Crystal record: CdHg2S2Se (Cmc21)

The starting structure is a calculated one from the Alexandria database (agm004751306).

We optimised the atoms and lattice with plane-wave r2SCAN in our DFT code, keeping the symmetry. We then ran the hybrid HSE06 (VASP) on the result.

Computing times, on virtual CPUs of a shared AMD EPYC server
Method | k-points | One run
r2SCAN (our DFT code) | 4×4×4 | 1.8 min on 1 CPU
r2SCAN+D4+SOC (our DFT code) | 4×4×4 | 1.7 min on 4 CPUs
HSE06 (VASP) | 2×2×2 | not given
M06 (VASP) | 2×2×2 | not given
One run is the wall time to compute the 12-atom cell from scratch, at fixed geometry with those k-points, plus any analysis of its bands, orbitals and charges, which differs between methods.

Spin-orbit coupling is left out of the properties listed below, though the crystal holds Hg. The formation energy's elemental references include the S8 molecule. For the thermal conductivity, force constants were fitted to randomly displaced supercells, with k-meshes of their own, for the phonons' Boltzmann equation with three-phonon, four-phonon and isotope scattering. The crystal is perfect, ordered and at its 0 K volume, and conduction and scattering by electrons are left out. With r2SCAN or PBEsol, half of about 90 measured crystals came within a fifth and nine in ten within a factor of 2, not counting the softest and most anharmonic, for which no value is given. Heat that tunnels between modes is added, by Wigner's formula. Where a gap was too narrow for Born charges, long-range dipole forces are left out, which in tests changed a value by up to about 10%. Where vibrations are sensitive to thermal motion, as here, PBEsol has typically come out a sixth too low. A random alloy can conduct several times less than an ordered one, and tens of times less if its masses differ widely. A learned potential lacks long-range dipole forces, and is typically 10 to 25% from DFT.

Method | Band gap (eV) | Formation energy (eV/atom) | Volume per atom (Å³) | Mean lattice thermal conductivity at 300 K (W/(m K))
r2SCAN | 0.27 | −0.416 | 26.94 | 0.64
HSE06 | 0.85 | n/a | n/a | n/a

The r2SCAN gap is so narrow that the bands may be crossed or inverted. With a new fit of force constants to other supercells, with denser k-meshes, and a denser mesh of phonons, r2SCAN gives a mean lattice thermal conductivity at 300 K of 0.70 W/(m K). M06 typically makes a semiconductor's gap 0.5 eV too wide. The hybrid M06 in the program VASP disagrees on the band gap, giving 1.55 eV. PBEsol in our DFT code disagrees on the mean lattice thermal conductivity at 300 K, giving 1.08 W/(m K).

At 0 K, r2SCAN finds no imaginary vibration at the zone centre.

data_CdHg2S2Se
_symmetry_space_group_name_H-M 'Cmc21'
_symmetry_Int_Tables_number 36
_cell_length_a 12.714
_cell_length_b 7.343
_cell_length_c 6.925
_cell_angle_alpha 90
_cell_angle_beta 90
_cell_angle_gamma 90
loop_
_atom_site_label
_atom_site_fract_x
_atom_site_fract_y
_atom_site_fract_z
S1 0.1673 0.1654 0.1282
Se1 0 0.6673 0.1323
Cd1 0 0.3229 0.016
Hg1 0.1714 0.1628 0.4996